Monoclinic H2InFeSe4 from first principles

This crystal was modelled from H2InFeO4 (Amm2; itself made from HFeO2 by substitution) by replacing O by Se.

How was it computed?
The geometry is from PBEsol (VASP, 520 eV cutoff) under symmetry constraints. Single-point runs followed with PBE+U (GPAW; U = 4.0 eV on Fe 3d) and r2SCAN (GPAW).

Computing times, on virtual CPUs of a shared server
Method | k-points | One run
PBEsol (VASP) | 5×5×4 | not given
PBE+U (GPAW) | 5×5×4 | 5.2 min on 8 CPUs
r2SCAN (GPAW) | 5×5×4 | 30 min on 8 CPUs
One run is the wall time to compute the 16-atom cell from scratch, at fixed geometry with those k-points, plus any analysis of its bands, orbitals and charges, which differs between methods.

The cell's proportions changed by 23% as it relaxed. A machine-learned potential finds that this structure, once disturbed, distorts and gains at least 52 meV per atom. The relaxed crystal lies within 0.1 Å of the higher symmetry Amm2. In a test of crystals so near a higher symmetry, about one in twenty had stopped over 1 meV per atom short of its minimum. The density of states is a broadened average over interpolated bands, and can be 20% or more from the value at the Fermi level itself. The properties listed below are for a state with no moment on Fe.

What does the calculation predict?
Property | Method and value
Formation energy (eV/atom) | PBEsol gives −0.136
Volume per atom (Å³) | PBEsol gives 19.28
Density of states within 0.4 eV of E_F (states/eV per atom) | PBEsol gives 0.41, PBE+U gives 0.31, r2SCAN gives 0.34

It has no band gap in PBEsol, and the states at the Fermi level are mainly Fe d and Se p.

Where are the atoms?
The crystal is monoclinic (Pm). Its 16-atom cell in extended XYZ format, in Å:
16
Lattice="-4.7459 3.7038 0.0056 4.7459 3.7038 0.0056 0 -1.8605 -8.7759" pbc="T T T"
H -1.099 3.699 -0.334
H -3.647 3.699 -0.334
H 3.647 3.699 -0.334
H 1.099 3.699 -0.334
Se 0 3.7 -4.518
Se -2.373 1.846 -3.373
Se 0 3.695 -1.48
Se -2.373 1.856 -7.541
Se 0 -0.004 -4.524
Se 2.373 1.846 -3.373
Se 0 -0.008 -1.486
Se 2.373 1.856 -7.541
Fe 0 5.549 -2.964
Fe 0 1.845 -2.97
In 2.373 3.707 -5.733
In -2.373 3.707 -5.733